Relaxed structures: Mo4S4SeTe3

One point defect at a time was put into Mo4S4SeTe3: Te vacancy (site 3 of 3); Se-on-Te antisite (site 3 of 3). The perfect cell has 24 atoms. Its lattice was held, and the atoms relaxed.

Mo4S4SeTe3 (Pm), relaxed in PBE+D3(BJ) (VASP):
{"group": "Pm", "cell": {"a": 5.643, "b": 3.289, "c": 13.296, "beta": 91.22}, "sites": [["Mo", "1a", 0.2908, 0, 0.7575], ["Mo", "1a", 0.7065, 0, 0.2466], ["Mo", "1b", 0.206, 0.5, 0.2465], ["Mo", "1b", 0.7967, 0.5, 0.7558], ["S", "1a", 0.3786, 0, 0.357], ["S", "1a", 0.6344, 0, 0.8671], ["S", "1b", 0.1231, 0.5, 0.6445], ["S", "1b", 0.8674, 0.5, 0.1354], ["Se", "1b", 0.1321, 0.5, 0.8858], ["Te", "1a", 0.3663, 0, 0.1001], ["Te", "1a", 0.6165, 0, 0.6101], ["Te", "1b", 0.8816, 0.5, 0.3935]]}

A neutral Te vacancy (site 3 of 3) in Mo4S4SeTe3 (Pm), 24-atom cell, relaxed in r2SCAN+D3(BJ) (VASP):
23
Lattice="-5.6929 3.3138 0.0661 5.6929 3.3138 -0.0661 0.1594 -3.3138 -13.6428" pbc="T T T"
Se -0.616 -1.663 -12.06
Se -0.616 1.663 -12.06
S 2.236 0 -11.853
S -3.466 0 -11.778
Mo 1.284 -1.654 -10.374
Mo -1.526 0 -10.359
Mo 4.168 0 -10.418
Mo 1.284 1.654 -10.374
S -0.582 -1.654 -8.881
S -0.582 1.654 -8.881
Te 2.285 0 -8.461
Te -3.409 0 -8.399
Te 0.708 1.677 -5.249
Te 0.708 4.95 -5.249
S 3.588 3.314 -4.834
S -2.079 3.314 -4.725
Mo 1.758 3.314 -3.35
Mo -1.165 1.609 -3.303
Mo -3.992 3.314 -3.273
Mo -1.165 5.019 -3.303
S 0.778 1.654 -1.875
S 0.778 4.974 -1.875
Te -2.084 3.314 -1.368

A neutral Te vacancy (site 3 of 3) in Mo4S4SeTe3 (Pm), 24-atom cell, relaxed in PBE+D3(BJ) (VASP):
23
Lattice="-5.6429 3.2889 0.059 5.6429 3.2889 -0.059 0.1451 -3.2889 -13.2953" pbc="T T T"
Se -0.622 -1.653 -11.802
Se -0.622 1.653 -11.802
S 2.2 0 -11.594
S -3.454 0 -11.522
Mo 1.258 -1.64 -10.099
Mo -1.53 0 -10.087
Mo 4.113 0 -10.138
Mo 1.258 1.64 -10.099
S -0.596 -1.641 -8.592
S -0.596 1.641 -8.592
Te 2.251 0 -8.164
Te 2.248 3.289 -8.17
Te 0.704 1.664 -5.184
Te 0.704 4.914 -5.184
S 3.564 3.289 -4.776
S -2.054 3.289 -4.665
Mo 1.749 3.289 -3.269
Mo -1.155 1.594 -3.228
Mo -3.954 3.289 -3.199
Mo -1.155 4.983 -3.228
S 0.775 1.644 -1.779
S 0.775 4.933 -1.779
Te -2.064 3.289 -1.281

A neutral Se-on-Te antisite (site 3 of 3) in Mo4S4SeTe3 (Pm), 24-atom cell, relaxed in r2SCAN+D3(BJ) (VASP):
24
Lattice="-5.6929 3.3138 0.0661 5.6929 3.3138 -0.0661 0.1594 -3.3138 -13.6428" pbc="T T T"
Se -0.628 -1.663 -12.045
Se -0.628 1.663 -12.045
S -3.48 0 -11.762
S 2.219 0 -11.834
Mo 1.27 -1.655 -10.357
Mo 4.154 0 -10.403
Mo 1.27 1.655 -10.357
Mo -1.538 0 -10.343
S -0.596 -1.655 -8.865
S -0.596 1.655 -8.865
Te 2.272 0 -8.445
Te 2.272 3.314 -8.45
Te 0.739 1.661 -5.254
Te -4.954 1.652 -5.188
S 3.595 3.314 -4.838
S -2.092 3.314 -4.734
Mo -1.138 1.639 -3.295
Mo -3.977 3.314 -3.271
Mo 1.736 3.314 -3.335
Mo -1.138 4.988 -3.295
S 0.786 1.659 -1.863
S 0.786 4.969 -1.863
Se 3.637 3.314 -1.646
Te -2.057 3.314 -1.363

A neutral Se-on-Te antisite (site 3 of 3) in Mo4S4SeTe3 (Pm), 24-atom cell, relaxed in PBE+D3(BJ) (VASP):
24
Lattice="-5.6429 3.2889 0.059 5.6429 3.2889 -0.059 0.1451 -3.2889 -13.2953" pbc="T T T"
Se -0.634 -1.652 -11.792
Se -0.634 1.652 -11.792
S 2.184 0 -11.579
S -3.467 0 -11.511
Mo 1.245 -1.641 -10.086
Mo -1.542 0 -10.078
Mo 4.1 0 -10.128
Mo 1.245 1.641 -10.086
S -0.61 -1.641 -8.581
S -0.61 1.641 -8.581
Te 2.238 0 -8.153
Te 2.239 3.289 -8.16
Te 0.734 1.649 -5.192
Te -4.909 1.64 -5.133
S 3.568 3.289 -4.77
S -2.068 3.289 -4.678
Mo 1.722 3.289 -3.252
Mo -1.125 1.628 -3.219
Mo -3.94 3.289 -3.198
Mo -1.125 4.95 -3.219
S 0.781 1.646 -1.766
S 0.781 4.932 -1.766
Se 3.606 3.289 -1.547
Te -2.04 3.289 -1.276
